Relaxed structures: Sr2TiO4

Biaxial strain was applied to Sr2TiO4 in the (110) plane. Positive strain is tensile. The atoms and the rest of the lattice relaxed, so that the only stress is the imposed one.

Sr2TiO4 (I4/mmm), relaxed in SCAN+rVV10 (VASP):
{"group": "I4/mmm", "cell": {"a": 3.88, "c": 12.579}, "sites": [["O", "4c", 0, 0.5, 0], ["O", "4e", 0, 0, 0.158], ["Sr", "4e", 0, 0, 0.3545], ["Ti", "2a", 0, 0, 0]]}

Sr2TiO4 (I4/mmm), +0.5% biaxial strain in the (110) plane, relaxed in r2SCAN (VASP):
{"group": "Fmmm", "cell": {"a": 5.49, "b": 5.535, "c": 12.675}, "sites": [["O", "8e", 0.25, 0.25, 0], ["O", "8i", 0, 0, 0.1575], ["Sr", "8i", 0, 0, 0.3547], ["Ti", "4a", 0, 0, 0]]}

Sr2TiO4 (I4/mmm), +0.5% biaxial strain in the (110) plane, relaxed in PBEsol (VASP):
{"group": "Fmmm", "cell": {"a": 5.463, "b": 5.509, "c": 12.584}, "sites": [["O", "8e", 0.25, 0.25, 0], ["O", "8i", 0, 0, 0.1581], ["Sr", "8i", 0, 0, 0.3548], ["Ti", "4a", 0, 0, 0]]}

Sr2TiO4 (I4/mmm), +0.5% biaxial strain in the (110) plane, relaxed in SCAN+rVV10 (VASP):
{"group": "Fmmm", "cell": {"a": 5.469, "b": 5.515, "c": 12.641}, "sites": [["O", "8e", 0.25, 0.25, 0], ["O", "8i", 0, 0, 0.1576], ["Sr", "8i", 0, 0, 0.3545], ["Ti", "4a", 0, 0, 0]]}

Sr2TiO4 (I4/mmm), +0.5% biaxial strain in the (110) plane, relaxed in HSE06 (VASP):
{"group": "Fmmm", "cell": {"a": 5.477, "b": 5.521, "c": 12.634}, "sites": [["O", "8e", 0.25, 0.25, 0], ["O", "8i", 0, 0, 0.1568], ["Sr", "8i", 0, 0, 0.3547], ["Ti", "4a", 0, 0, 0]]}

Sr2TiO4 (I4/mmm), +1% biaxial strain in the (110) plane, relaxed in r2SCAN (VASP):
{"group": "Fmmm", "cell": {"a": 5.473, "b": 5.563, "c": 12.738}, "sites": [["O", "8e", 0.25, 0.25, 0], ["O", "8i", 0, 0, 0.1571], ["Sr", "8i", 0, 0, 0.3547], ["Ti", "4a", 0, 0, 0]]}

Sr2TiO4 (I4/mmm), +1% biaxial strain in the (110) plane, relaxed in PBEsol (VASP):
{"group": "Fmmm", "cell": {"a": 5.446, "b": 5.536, "c": 12.646}, "sites": [["O", "8e", 0.25, 0.25, 0], ["O", "8i", 0, 0, 0.1577], ["Sr", "8i", 0, 0, 0.3548], ["Ti", "4a", 0, 0, 0]]}

Sr2TiO4 (I4/mmm), +1% biaxial strain in the (110) plane, relaxed in SCAN+rVV10 (VASP):
{"group": "Fmmm", "cell": {"a": 5.452, "b": 5.543, "c": 12.704}, "sites": [["O", "8e", 0.25, 0.25, 0], ["O", "8i", 0, 0, 0.1573], ["Sr", "8i", 0, 0, 0.3546], ["Ti", "4a", 0, 0, 0]]}

Sr2TiO4 (I4/mmm), +1% biaxial strain in the (110) plane, relaxed in HSE06 (VASP):
{"group": "Fmmm", "cell": {"a": 5.46, "b": 5.549, "c": 12.697}, "sites": [["O", "8e", 0.25, 0.25, 0], ["O", "8i", 0, 0, 0.1564], ["Sr", "8i", 0, 0, 0.3547], ["Ti", "4a", 0, 0, 0]]}

Sr2TiO4 (I4/mmm), +1.5% biaxial strain in the (110) plane, relaxed in r2SCAN (VASP):
{"group": "Fmmm", "cell": {"a": 5.457, "b": 5.59, "c": 12.801}, "sites": [["O", "8e", 0.25, 0.25, 0], ["O", "8i", 0, 0, 0.1567], ["Sr", "8i", 0, 0, 0.3548], ["Ti", "4a", 0, 0, 0]]}

Sr2TiO4 (I4/mmm), +1.5% biaxial strain in the (110) plane, relaxed in PBEsol (VASP):
{"group": "Fmmm", "cell": {"a": 5.429, "b": 5.564, "c": 12.709}, "sites": [["O", "8e", 0.25, 0.25, 0], ["O", "8i", 0, 0, 0.1573], ["Sr", "8i", 0, 0, 0.3549], ["Ti", "4a", 0, 0, 0]]}

Sr2TiO4 (I4/mmm), +1.5% biaxial strain in the (110) plane, relaxed in SCAN+rVV10 (VASP):
{"group": "Fmmm", "cell": {"a": 5.436, "b": 5.57, "c": 12.767}, "sites": [["O", "8e", 0.25, 0.25, 0], ["O", "8i", 0, 0, 0.157], ["Sr", "8i", 0, 0, 0.3546], ["Ti", "4a", 0, 0, 0]]}

Sr2TiO4 (I4/mmm), +1.5% biaxial strain in the (110) plane, relaxed in HSE06 (VASP):
{"group": "Fmmm", "cell": {"a": 5.444, "b": 5.576, "c": 12.76}, "sites": [["O", "8e", 0.25, 0.25, 0], ["O", "8i", 0, 0, 0.156], ["Sr", "8i", 0, 0, 0.3548], ["Ti", "4a", 0, 0, 0]]}

Sr2TiO4 (I4/mmm), +1.5% biaxial strain in the (110) plane, other dimensions held, relaxed in r2SCAN (VASP):
{"group": "Fmmm", "cell": {"a": 5.508, "b": 5.59, "c": 12.801}, "sites": [["O", "8e", 0.25, 0.25, 0], ["O", "8i", 0, 0, 0.1565], ["Sr", "8i", 0, 0, 0.3551], ["Ti", "4a", 0, 0, 0]]}

Sr2TiO4 (I4/mmm), +1.5% biaxial strain in the (110) plane, other dimensions held, relaxed in PBEsol (VASP):
{"group": "Fmmm", "cell": {"a": 5.481, "b": 5.564, "c": 12.709}, "sites": [["O", "8e", 0.25, 0.25, 0], ["O", "8i", 0, 0, 0.1571], ["Sr", "8i", 0, 0, 0.3552], ["Ti", "4a", 0, 0, 0]]}

Sr2TiO4 (I4/mmm), +1.5% biaxial strain in the (110) plane, other dimensions held, relaxed in SCAN+rVV10 (VASP):
{"group": "Fmmm", "cell": {"a": 5.488, "b": 5.57, "c": 12.767}, "sites": [["O", "8e", 0.25, 0.25, 0], ["O", "8i", 0, 0, 0.1568], ["Sr", "8i", 0, 0, 0.3549], ["Ti", "4a", 0, 0, 0]]}

Sr2TiO4 (I4/mmm), +1.5% biaxial strain in the (110) plane, other dimensions held, relaxed in HSE06 (VASP):
{"group": "Fmmm", "cell": {"a": 5.494, "b": 5.576, "c": 12.76}, "sites": [["O", "8e", 0.25, 0.25, 0], ["O", "8i", 0, 0, 0.1557], ["Sr", "8i", 0, 0, 0.3552], ["Ti", "4a", 0, 0, 0]]}
